Relaxed structures: WGeSi

Films of WGeSi with (100) faces were cut to different thicknesses. Each has the bulk's composition, and bare surfaces. Indices refer to the conventional cell of the ordered crystal (Cmmm). On the tetragonal axes of the simpler crystal in which Si and Ge aren't told apart, (100) is of the type {110}. The in-plane lattice was held at the bulk's, and all atoms relaxed.

The (100) surface of WGeSi (Cmmm), 4.7 Å film, relaxed in PBE (VASP):
12
Lattice="8.0754 0 0 0 4.6486 0 0 0 15.327" pbc="T T F"
Ge 1.567 0 5.939
Ge 6.508 0 5.939
W 0 2.324 6.589
Si 2.707 2.324 6.588
Si 5.369 2.324 6.588
W 4.038 0 7.14
W 0 0 8.187
Si 1.331 2.324 8.739
W 4.038 2.324 8.738
Si 6.744 2.324 8.739
Ge 2.47 0 9.388
Ge 5.605 0 9.388

The (100) surface of WGeSi (Cmmm), 7.0 Å film, relaxed in PBE (VASP):
18
Lattice="8.0754 0 0 0 4.6486 0 0 0 17.6541" pbc="T T F"
Ge 1.306 0 6.275
Ge 6.769 0 6.275
Si 2.775 2.324 6.531
Si 5.3 2.324 6.531
W 4.038 0 6.666
W 0 2.324 6.704
W 0 0 8.827
Ge 2.651 0 8.827
Ge 5.424 0 8.827
Si 1.317 2.324 8.827
W 4.038 2.324 8.827
Si 6.758 2.324 8.827
W 4.038 0 10.988
W 0 2.324 10.95
Si 2.775 2.324 11.123
Si 5.3 2.324 11.123
Ge 1.306 0 11.379
Ge 6.769 0 11.379

The (100) surface of WGeSi (Cmmm), 9.3 Å film, relaxed in PBE (VASP):
24
Lattice="8.0754 0 0 0 4.6486 0 0 0 19.9811" pbc="T T F"
Ge 1.314 0 6.249
Ge 6.761 0 6.249
W 4.038 0 6.641
Si 2.795 2.324 6.556
Si 5.281 2.324 6.556
W 0 2.324 6.658
W 0 0 8.804
Ge 2.67 0 8.799
Ge 5.405 0 8.799
Si 1.322 2.324 8.804
Si 6.754 2.324 8.804
W 4.038 2.324 8.924
W 0 2.324 11.057
Ge 1.368 0 11.182
W 4.038 0 11.177
Ge 6.708 0 11.182
Si 2.716 2.324 11.177
Si 5.359 2.324 11.177
W 0 0 13.34
W 4.038 2.324 13.323
Si 1.243 2.324 13.425
Si 6.832 2.324 13.425
Ge 2.724 0 13.732
Ge 5.352 0 13.732
